Relaxed structures: Sr2BN2F

In Sr2BN2F, one Sr atom in 16 (9-fold site) was replaced by Na, In or Lu. All runs used one cell of 48 atoms, in which the atoms and the lattice relaxed.

Sr2BN2F (Pnma), relaxed in r2SCAN:
{"group": "Pnma", "cell": {"a": 9.866, "b": 3.907, "c": 10.196}, "sites": [["B", "4c", 0.2288, 0.75, 0.8276], ["F", "4c", 0.0463, 0.25, 0.6005], ["N", "4c", 0.1471, 0.75, 0.9337], ["N", "4c", 0.1828, 0.25, 0.2293], ["Sr", "4c", 0.0262, 0.75, 0.1617], ["Sr", "4c", 0.1767, 0.75, 0.52]]}

Na substituting for Sr (9-fold site) in Sr2BN2F (Pnma), 1 in 16, spin-polarized, relaxed in r2SCAN:
48
Lattice="0 -7.7722 0 9.8729 0 -0.0296 -0.0308 3.8861 10.2018" pbc="T T T"
Sr 6.652 -2.915 0.212
Na 6.546 -6.801 0.399
N 1.431 -6.801 0.66
N 1.45 -2.915 0.663
F 5.378 -4.841 1.045
F 5.378 -0.989 1.045
Sr 9.578 -4.872 1.598
Sr 9.578 -0.957 1.598
B 2.225 -6.801 1.748
B 2.244 -2.915 1.75
N 8.068 -2.915 2.35
N 8.118 -6.801 2.405
N 3.101 -2.915 2.766
N 3.089 0.972 2.756
B 7.171 -2.915 3.329
B 7.17 0.972 3.328
Sr 4.663 -4.858 3.422
Sr 4.663 -0.971 3.422
F 0.464 -4.848 4.062
F 0.464 -0.981 4.062
N 6.356 -2.915 4.401
N 6.324 0.972 4.382
Sr 1.73 -2.915 4.906
Sr 1.725 0.972 4.886
Sr 8.135 -4.865 5.231
Sr 8.135 -0.964 5.231
N 3.482 -4.857 5.783
N 3.482 -0.973 5.783
F 9.389 -2.915 6.085
F 9.411 0.972 6.078
Sr 5.165 0.972 6.712
Sr 5.208 -2.915 6.782
B 2.666 -4.849 6.857
B 2.666 -0.98 6.857
N 6.759 -4.89 7.371
N 6.759 -0.939 7.371
N 1.782 -0.994 7.848
N 1.782 2.937 7.848
B 7.59 -0.96 8.412
B 7.59 2.903 8.412
Sr 0.258 0.972 8.535
Sr 0.184 -2.915 8.556
F 4.452 0.972 9.133
F 4.489 -2.915 9.155
N 8.418 -0.904 9.467
N 8.418 2.847 9.467
Sr 3.212 -0.999 9.984
Sr 3.212 2.942 9.984

Na substituting for Sr (9-fold site) in Sr2BN2F (Pnma), 1 in 16, spin-polarized, relaxed in PBEsol:
48
Lattice="0 -7.7012 0 9.8015 0 -0.0333 -0.0345 3.8506 10.152" pbc="T T T"
Sr 6.609 -2.888 0.196
Na 6.541 -6.739 0.376
N 1.421 -6.739 0.647
N 1.445 -2.888 0.65
F 5.328 -4.782 1.046
F 5.328 -0.994 1.046
Sr 9.513 -4.826 1.579
Sr 9.513 -0.95 1.579
B 2.214 -6.739 1.743
B 2.232 -2.888 1.75
N 8.017 -2.888 2.309
N 8.079 -6.739 2.382
N 3.078 -2.888 2.783
N 3.075 0.963 2.762
B 7.124 -2.888 3.3
B 7.125 0.963 3.307
Sr 4.633 -4.812 3.408
Sr 4.633 -0.963 3.408
F 0.46 -4.802 4.04
F 0.46 -0.974 4.04
N 6.309 -2.888 4.38
N 6.274 0.963 4.364
Sr 1.712 -2.888 4.892
Sr 1.709 0.963 4.861
Sr 8.071 -4.82 5.208
Sr 8.071 -0.956 5.208
N 3.456 -4.815 5.748
N 3.456 -0.961 5.748
F 9.342 0.963 6.048
F 9.317 -2.888 6.057
Sr 5.174 -2.888 6.745
Sr 5.137 0.963 6.677
B 2.639 -4.806 6.828
B 2.639 -0.97 6.828
N 6.7 -4.841 7.314
N 6.7 -0.934 7.314
N 1.75 -0.989 7.823
N 1.75 2.914 7.823
B 7.531 -0.952 8.363
B 7.531 2.877 8.363
Sr 0.158 -2.888 8.523
Sr 0.232 0.963 8.5
F 4.434 -2.888 9.094
F 4.41 0.963 9.075
N 8.36 -0.898 9.426
N 8.36 2.823 9.426
Sr 3.181 -0.989 9.929
Sr 3.181 2.914 9.929

In substituting for Sr (9-fold site) in Sr2BN2F (Pnma), 1 in 16, spin-polarized, relaxed in r2SCAN:
48
Lattice="0 -7.82 0 9.8563 0 -0.0813 -0.0833 3.91 10.2377" pbc="T T T"
Sr 6.626 -2.932 0.212
In 7.171 -6.842 0.252
N 1.468 -6.842 0.646
N 1.461 -2.932 0.602
F 5.23 -4.665 1.093
F 5.23 -1.2 1.093
Sr 9.69 -4.857 1.615
Sr 9.69 -1.008 1.615
B 2.202 -2.932 1.734
B 2.234 -6.842 1.759
N 8.073 -6.842 2.224
N 8.106 -2.932 2.319
N 2.945 -2.932 2.832
N 3.023 0.977 2.827
B 7.155 0.977 3.21
B 7.183 -2.932 3.281
Sr 4.573 -4.866 3.426
Sr 4.573 -0.999 3.426
F 0.422 -4.904 4.121
F 0.422 -0.961 4.121
N 6.347 -2.932 4.341
N 6.374 0.977 4.289
Sr 1.686 -2.932 4.984
Sr 1.696 0.977 4.977
Sr 8.086 -4.878 5.218
Sr 8.086 -0.987 5.218
N 3.471 -4.881 5.835
N 3.471 -0.984 5.835
F 9.325 0.977 6.036
F 9.327 -2.932 6.07
Sr 5.175 0.978 6.699
Sr 5.212 -2.932 6.77
B 2.609 -4.902 6.871
B 2.609 -0.963 6.871
N 6.776 -4.947 7.357
N 6.776 -0.918 7.357
N 1.655 -0.93 7.799
N 1.655 2.885 7.799
B 7.506 -1.053 8.445
B 7.506 3.008 8.445
Sr 0.156 0.977 8.535
Sr 0.231 -2.932 8.558
F 4.107 -2.932 8.921
F 4.416 0.977 9.067
N 8.26 -1.133 9.583
N 8.26 3.088 9.583
Sr 3.146 -0.987 9.94
Sr 3.146 2.942 9.94

In substituting for Sr (9-fold site) in Sr2BN2F (Pnma), 1 in 16, spin-polarized, relaxed in PBEsol:
48
Lattice="0 -7.748 0 9.782 0 -0.0791 -0.0809 3.874 10.186" pbc="T T T"
In 7.105 -6.78 0.245
Sr 6.577 -2.906 0.215
N 1.454 -6.78 0.633
N 1.447 -2.906 0.595
F 5.202 -4.647 1.087
F 5.202 -1.164 1.087
Sr 9.615 -4.813 1.599
Sr 9.615 -0.998 1.599
B 2.194 -2.906 1.731
B 2.22 -6.78 1.755
N 8.022 -6.78 2.21
N 8.05 -2.906 2.288
N 2.947 -2.906 2.829
N 3.01 0.969 2.829
B 7.102 0.969 3.201
B 7.131 -2.906 3.261
Sr 4.548 -4.823 3.413
Sr 4.548 -0.988 3.413
F 0.419 -4.857 4.091
F 0.419 -0.954 4.091
N 6.3 -2.906 4.332
N 6.32 0.969 4.287
Sr 1.686 0.968 4.949
Sr 1.681 -2.906 4.953
Sr 8.023 -4.833 5.194
Sr 8.023 -0.978 5.194
N 3.441 -4.835 5.791
N 3.441 -0.976 5.791
F 9.262 -2.906 6.045
F 9.257 0.969 6.015
Sr 5.164 -2.906 6.731
Sr 5.126 0.968 6.665
B 2.587 -4.855 6.842
B 2.587 -0.956 6.842
N 6.708 -4.897 7.3
N 6.708 -0.914 7.3
N 1.642 -0.924 7.787
N 1.642 2.861 7.787
B 7.442 -1.04 8.394
B 7.442 2.977 8.394
Sr 0.222 -2.906 8.519
Sr 0.155 0.969 8.502
F 4.103 -2.906 8.893
F 4.383 0.969 9.025
N 8.206 -1.103 9.535
N 8.206 3.04 9.535
Sr 3.121 -0.98 9.897
Sr 3.121 2.917 9.897

Lu substituting for Sr (9-fold site) in Sr2BN2F (Pnma), 1 in 16, relaxed in r2SCAN:
48
Lattice="0 -7.816 0 9.6873 0 0.014 0.0144 3.908 10.3039" pbc="T T T"
Lu 6.68 -6.839 0.292
Sr 6.52 -2.931 0.319
N 1.394 -2.931 0.634
N 1.455 -6.839 0.663
F 5.394 -5.082 1.029
F 5.394 -0.78 1.029
Sr 9.443 -4.888 1.678
B 2.218 -2.931 1.705
Sr 9.443 -0.974 1.678
B 2.234 -6.839 1.77
N 7.762 -6.839 2.19
N 7.942 -2.931 2.412
N 3.151 -2.931 2.657
N 3.087 0.977 2.789
B 7.046 0.977 3.323
B 7.066 -2.931 3.416
Sr 4.619 -4.886 3.487
Sr 4.619 -0.976 3.487
F 0.429 -4.924 4.076
F 0.429 -0.938 4.076
N 6.289 -2.931 4.522
N 6.352 0.977 4.468
Sr 1.724 -2.931 4.826
Sr 1.735 0.977 4.926
Sr 7.998 -4.877 5.406
Sr 7.998 -0.985 5.406
N 3.376 -4.861 5.817
N 3.376 -1.001 5.817
F 9.31 -2.931 6.19
F 9.28 0.977 6.215
Sr 5.1 -2.931 6.839
Sr 5.077 0.977 6.84
B 2.607 -4.863 6.93
B 2.607 -0.999 6.93
N 6.625 -4.929 7.497
N 6.625 -0.933 7.497
N 1.791 -0.962 7.985
N 1.791 2.916 7.985
Sr 0.264 -2.931 8.627
B 7.36 -1.075 8.587
Sr 0.26 0.977 8.613
B 7.36 3.029 8.587
F 4.442 0.977 9.321
F 4.687 -2.931 9.383
N 8.052 -1.204 9.753
N 8.052 3.158 9.753
Sr 3.189 -0.997 10.1
Sr 3.189 2.951 10.1

Lu substituting for Sr (9-fold site) in Sr2BN2F (Pnma), 1 in 16, relaxed in PBEsol:
48
Lattice="0 -7.7314 0 9.6132 0 0.0202 0.021 3.8657 10.2515" pbc="T T T"
Lu 6.633 -6.765 0.285
Sr 6.485 -2.899 0.3
N 1.388 -2.899 0.626
N 1.44 -6.765 0.654
F 5.355 -5.012 1.032
F 5.355 -0.787 1.032
Sr 9.372 -4.835 1.666
B 2.212 -2.899 1.704
Sr 9.372 -0.963 1.666
B 2.219 -6.765 1.769
N 7.718 -6.765 2.173
N 7.88 -2.899 2.381
N 3.146 -2.899 2.664
N 3.081 0.966 2.789
B 6.997 0.966 3.309
B 7.019 -2.899 3.404
Sr 4.596 -4.834 3.481
Sr 4.596 -0.965 3.481
F 0.424 -4.864 4.047
F 0.424 -0.934 4.047
N 6.243 -2.899 4.519
N 6.304 0.966 4.463
Sr 1.719 -2.899 4.801
Sr 1.724 0.966 4.893
Sr 7.934 -4.825 5.385
Sr 7.934 -0.974 5.385
N 3.35 -4.808 5.776
N 3.35 -0.99 5.776
F 9.243 -2.899 6.178
F 9.215 0.966 6.201
Sr 5.055 -2.899 6.807
Sr 5.025 0.966 6.8
B 2.586 -4.814 6.9
B 2.586 -0.984 6.9
N 6.564 -4.877 7.446
N 6.564 -0.922 7.446
N 1.783 -0.951 7.971
N 1.783 2.883 7.971
B 7.306 -1.071 8.539
B 7.306 3.004 8.539
Sr 0.268 -2.899 8.593
Sr 0.263 0.966 8.58
F 4.643 -2.899 9.335
F 4.416 0.966 9.269
N 8.009 -1.178 9.709
N 8.009 3.11 9.709
Sr 3.165 -0.984 10.061
Sr 3.165 2.917 10.061
